Relaxed structures: MnFePt2

In MnFePt2, every Pt atom was replaced by Ni or Rh. Each began in the structure of MnFePt2, and the atoms and the lattice relaxed within its symmetry.

MnFeNi2 (Pmmm), held on the lattice of MnFePt2, spin-polarized, relaxed in PBEsol (Quantum ESPRESSO):
{"group": "Pmmm", "cell": {"a": 2.725, "b": 3.662, "c": 5.445}, "sites": [["Fe", "1a", 0, 0, 0], ["Mn", "1c", 0, 0, 0.5], ["Ni", "2t", 0.5, 0.5, 0.2399]]}
